Relaxed structures: Ti4C3N

In Ti4C3N, one C atom in 12 was replaced by S or Cl. All runs used one cell of 32 atoms, in which the atoms and the lattice relaxed.

S substituting for C in Ti4C3N (Pm-3m), 1 in 12, relaxed in PBEsol (VASP):
{"group": "I4/mmm", "cell": {"a": 8.628, "c": 8.623}, "sites": [["C", "2a", 0, 0, 0], ["C", "4c", 0, 0.5, 0], ["C", "16n", 0, 0.2503, 0.2496], ["N", "8h", 0.2499, 0.2499, 0.5], ["S", "2b", 0, 0, 0.5], ["Ti", "4d", 0, 0.5, 0.25], ["Ti", "4e", 0, 0, 0.2357], ["Ti", "8f", 0.25, 0.25, 0.25], ["Ti", "8i", 0, 0.2499, 0], ["Ti", "8j", 0, 0.2666, 0.5]]}

Cl substituting for C in Ti4C3N (Pm-3m), 1 in 12, relaxed in PBEsol (VASP):
{"group": "I4/mmm", "cell": {"a": 8.63, "c": 8.637}, "sites": [["C", "2b", 0, 0, 0.5], ["C", "4c", 0, 0.5, 0], ["C", "16n", 0, 0.2492, 0.2493], ["Cl", "2a", 0, 0, 0], ["N", "8h", 0.2486, 0.2486, 0], ["Ti", "4d", 0, 0.5, 0.25], ["Ti", "4e", 0, 0, 0.2694], ["Ti", "8f", 0.25, 0.25, 0.25], ["Ti", "8i", 0, 0.2714, 0], ["Ti", "8j", 0, 0.2503, 0.5]]}
